Relaxed structures: Co9PtNi2

Biaxial strain was applied to Co9PtNi2 in the (001) plane. Positive strain is tensile. The atoms and the rest of the lattice relaxed, so that the only stress is the imposed one.

Co9PtNi2 (P4/mmm), +1.5% biaxial strain in the (001) plane, spin-polarized, relaxed in PBEsol (VASP):
{"group": "P4/mmm", "cell": {"a": 3.572, "c": 10.28}, "sites": [["Co", "1c", 0.5, 0.5, 0], ["Co", "2e", 0, 0.5, 0.5], ["Co", "2h", 0.5, 0.5, 0.3378], ["Co", "4i", 0, 0.5, 0.1768], ["Ni", "2g", 0, 0, 0.3388], ["Pt", "1a", 0, 0, 0]]}

Co9PtNi2 (P4/mmm), +3% biaxial strain in the (001) plane, spin-polarized, relaxed in PBEsol (VASP):
{"group": "P4/mmm", "cell": {"a": 3.625, "c": 10.087}, "sites": [["Co", "1c", 0.5, 0.5, 0], ["Co", "2e", 0, 0.5, 0.5], ["Co", "2h", 0.5, 0.5, 0.3383], ["Co", "4i", 0, 0.5, 0.1773], ["Ni", "2g", 0, 0, 0.339], ["Pt", "1a", 0, 0, 0]]}

Co9PtNi2 (P4/mmm), +4.5% biaxial strain in the (001) plane, spin-polarized, relaxed in PBEsol (VASP):
{"group": "P4/mmm", "cell": {"a": 3.678, "c": 9.881}, "sites": [["Co", "1c", 0.5, 0.5, 0], ["Co", "2e", 0, 0.5, 0.5], ["Co", "2h", 0.5, 0.5, 0.3388], ["Co", "4i", 0, 0.5, 0.1779], ["Ni", "2g", 0, 0, 0.3392], ["Pt", "1a", 0, 0, 0]]}

Co9PtNi2 (P4/mmm), +4.5% biaxial strain in the (001) plane, other dimensions held, spin-polarized, relaxed in PBEsol (VASP):
{"group": "P4/mmm", "cell": {"a": 3.678, "c": 10.468}, "sites": [["Co", "1c", 0.5, 0.5, 0], ["Co", "2e", 0, 0.5, 0.5], ["Co", "2h", 0.5, 0.5, 0.3377], ["Co", "4i", 0, 0.5, 0.1764], ["Ni", "2g", 0, 0, 0.3386], ["Pt", "1a", 0, 0, 0]]}
